Computed properties of Pt5Ga (P-62m)

Pt5Ga was derived from Pt5In (P-62m) by replacing In by Ga.

We optimised the atoms and lattice with plane-wave r2SCAN in our DFT code, keeping the symmetry. For comparison we relaxed it with the hybrid HSE06 (our DFT code), PBEsol (our DFT code) and the machine-learned potential PET-OMat-S.

Computing times, on virtual CPUs of a shared Intel Xeon server
Method | k-points | One run
r2SCAN (our DFT code) | 9×9×8 | 1.9 min on 1 CPU
PBEsol (our DFT code) | 9×9×8 | 71 s on 1 CPU
r2SCAN+D3(BJ) (our DFT code) | 9×9×8 | 65 s on 1 CPU
r2SCAN-L (VASP) | 9×9×8 | not given
HSE06 (our DFT code) | 7×7×7 | 1.8 min on 4 CPUs
PET-OMat-S | n/a | under 1 s on 1 CPU
One run is the wall time to compute the 6-atom cell from scratch, at fixed geometry with those k-points, plus any analysis of its bands, orbitals and charges, which differs between methods.

HSE06 tends to make a metal's bands too wide and its moments too large, so a GGA is often nearer to measurement. The density of states is a broadened average over interpolated bands, and can be 20% or more from the value at the Fermi level itself.

The crystal is hexagonal (P-62m). Its primitive cell in JSON:
{"lattice_angstrom": [[4.7923, 0.0, 0.0], [-2.3961, 4.1502, 0.0], [0.0, 0.0, 4.5713]], "species": ["Ga", "Pt", "Pt", "Pt", "Pt", "Pt"], "fractional": [[0.0, 0.0, 0.0], [0.3333, 0.6667, 0.0], [0.6667, 0.3333, 0.0], [0.3348, 0.0, 0.5], [0.6652, 0.6652, 0.5], [0.0, 0.3348, 0.5]]}

Property | r2SCAN | HSE06 | PBEsol | PET-OMat-S
Formation energy (eV/atom) | −0.217 | −0.295 | −0.214 | −0.204
Volume per atom (Å³) | 15.15 | 15.07 | 14.93 | 15.57
Bulk modulus (GPa) | n/a | 244 | 256 | n/a
Density of states at E_F (states/eV per atom) | 0.98 | 0.75 | 1.03 | n/a
Shear modulus (GPa) | n/a | n/a | 49 | n/a
Debye temperature from elasticity (K) | n/a | n/a | 218 | n/a
Highest phonon at Γ (cm⁻¹) | 178 | 178 | 185 | 175

It has no band gap in r2SCAN, and the states at the Fermi level are mainly Pt d. It has none in HSE06 either.

At 0 K, r2SCAN finds no imaginary vibration at the zone centre, though PET-OMat-S finds almost no stiffness against one strain.